Al3GaSn4Te4 (Pm)

Al3GaSn4Te4 was derived from GaSnTe (R-3m) by replacing 75% of the Ga by Al in an ordered pattern.

rVV10: plane-wave DFT, gave the structure
HSE06+D3(BJ): hybrid DFT, relaxed for itself
r2SCAN+D3(BJ): meta-GGA DFT, relaxed for itself

Computing times, on virtual CPUs of a shared AMD EPYC server
Method | k-points | One run
rVV10 | 7×4×3 | 2.5 min on 1 CPU
r2SCAN+D3(BJ) | 7×4×3 | 95 s on 1 CPU
HSE06+D3(BJ) | 7×4×3 | 2 min on 6 CPUs
One run is the wall time to compute the 12-atom cell from scratch, at fixed geometry with those k-points, plus any analysis of its bands, orbitals and charges, which differs between methods.

Spin-orbit coupling is left out of the properties listed below, though the crystal holds Te. HSE06+D3(BJ): In tests on layered crystals, this functional made a layer's own lattice about 1% too small, and put the layers about 3% too close. The geometry comes from the rVV10 functional, which tends to make lattice constants too large, by up to about 3%.

The crystal is monoclinic (Pm). Its primitive cell in extended XYZ format, in Å:
12
Lattice="4.3703 0 0 0 -7.5709 -0.0012 0 2.5217 -12.2434" pbc="T T T"
Al 0 -5.068 -3.336
Al 0 -0.014 -8.976
Al 2.185 -3.78 -8.968
Ga 2.185 -1.233 -3.199
Sn 0 -5.067 -0.655
Sn 2.185 -1.243 -0.522
Sn 0 -0.046 -11.66
Sn 2.185 -3.743 -11.647
Te 0 -5.058 -7.824
Te 2.185 -1.261 -7.798
Te 0 0.006 -4.451
Te 2.185 -3.788 -4.432

Property | rVV10 | HSE06+D3(BJ) | r2SCAN+D3(BJ)
Band gap (eV) | 0.00 | 0.23 | 0.00
Formation energy (eV/atom) | −0.190 | −0.206 | −0.236
Volume per atom (Å³) | 33.76 | 30.90 | 32.45
Bulk modulus (GPa) | 27 | n/a | 27
Shear modulus (GPa) | 13 | n/a | 15

It has no band gap in rVV10.

At 0 K, rVV10 finds no imaginary vibration at the zone centre.